Crystal record: MgFe10ZnO16 (Cm)

The starting structure is that of CoZnCr4O8 (R3m), with Co replaced by Fe, Cr replaced by Fe, and the Zn on one of its sites replaced by Mg.

VASP relaxed the atoms and the lattice in PBE+U, with PBE PAW potentials (O, Mg, Fe_pv, Zn), a 520 eV cutoff, Gaussian smearing of 0.05 eV, U = 5.3 eV on Fe d and 4×4×4 k-points along the computed cell's own vectors. r2SCAN was run once at that geometry, with no U, from the same starting spins. The spins are collinear and spin–orbit coupling is left out, so no moment has an orbital part. An atom's moment is the part within a sphere round it, so the atoms' moments needn't add up to the cell's. In a test, such moments on V to Ni lay typically 0.2 to 0.4 μB from measured ordered moments. In a test, a search of spin orders like the one below ended with antiparallel spins for three in four known antiferromagnets, and with parallel ones for seven in eight ferromagnets.

Computing times, on virtual CPUs of a shared Intel Xeon server
Method | k-points | Work | Runs | Total CPU time
PBE+U (VASP) | 4×4×4 | 1 cell of 28 atoms, relaxed | 13 | 33 h
r2SCAN (VASP) | 4×4×4 | 1 cell of 28 atoms, fixed geometry | 1 | 3.2 h
A total includes any relaxation, mostly from another method's geometry, and further runs for band edges, spin states, other properties or references, whose cells and meshes can differ.

The relaxed crystal lies within 0.1 Å of the higher symmetry R3m. In a test of crystals so near a higher symmetry, about one in twenty had stopped over 1 meV per atom short of its minimum. The PBE+U formation energy is against the pure elements, each relaxed by the same method but with no U on Fe. It includes the fitted corrections of Wang et al. (2021) that the Materials Project uses: −0.687 eV for each O and −2.256 eV for each Fe. In a test on known compounds, such values lay typically 0.05 eV per atom from measured enthalpies, and over 0.18 in one case of ten. It doesn't show whether the crystal is stable against other compounds.

The crystal is monoclinic, Cm (No. 8), with a = 10.472 Å, b = 6.071 Å, c = 10.470 Å, β = 109.1°. These and the sites are of the conventional cell, and the computed one has 28 atoms.

Element | Site | Position | Spin moment in PBE+U (μB) | Spin moment in r2SCAN (μB)
O | 2a | 0.4310, 0, 0.2966 | 0.08 | −0.09
O | 2a | 0.9323, 0, 0.7970 | 0.08 | −0.10
O | 4b | 0.4326, 0.2289, 0.0676 | −0.08 | 0.10
O | 4b | 0.4325, 0.2722, 0.5674 | −0.08 | 0.10
O | 2a | 0.2028, 0, 0.0681 | 0.08 | −0.10
O | 2a | 0.7037, 0, 0.5687 | 0.08 | −0.09
O | 2a | 0.6942, 0, 0.0793 | 0.07 | −0.01
O | 2a | 0.1949, 0, 0.5813 | 0.09 | −0.16
O | 4b | 0.1920, 0.2746, 0.3066 | −0.07 | 0.00
O | 4b | 0.1938, 0.2245, 0.8075 | −0.10 | 0.16
O | 2a | 0.9187, 0, 0.3049 | 0.10 | −0.17
O | 2a | 0.4205, 0, 0.8059 | 0.07 | 0.00
Mg | 2a | 0.0001, 0, 0.0002 | 0.00 | 0.00
Fe | 4b | 0.3133, 0.2502, 0.6884 | 4.29 | −4.05
Fe | 2a | 0.0624, 0, 0.6866 | −4.30 | 4.06
Fe | 2a | 0.8113, 0, 0.4361 | −4.28 | 4.05
Fe | 2a | 0.3142, 0, 0.9393 | −4.30 | 4.08
Fe | 4b | 0.3116, 0.2494, 0.1867 | 4.30 | −4.06
Fe | 2a | 0.5623, 0, 0.1878 | −4.29 | 4.06
Fe | 2a | 0.1234, 0, 0.3771 | 3.72 | −3.83
Fe | 2a | 0.6264, 0, 0.8727 | −3.72 | 3.82
Zn | 2a | 0.5000, 0, 0.4998 | 0.00 | 0.00

Net spin moment of the 28-atom cell: PBE+U gives 0.00 μB, r2SCAN gives 0.01 μB
Formation energy: PBE+U gives −1.795 eV/atom
Volume: PBE+U gives 11.23 Å³ per atom

In PBE+U the state given has antiparallel spins that cancel, and a gap at the computed k-points. Its spins started with sizes of 5 μB on Fe. The crystal was first relaxed from a start with parallel spins, and two other patterns of signs were then tried at that geometry. The lower lay 175 meV per atom of Fe below the first state, so it was relaxed in its turn and is the one given. The first had parallel spins, with a net moment of 48.00 μB for this cell. An order that wasn't tried may lie lower. The relaxation kept the symmetry of the atoms and their starting spins. Any distortions of under 0.02 Å were then averaged out. The crystal started in the space group R3m and ended in Cm. That change may belong to this one state at 0 K, and need not be seen in a sample.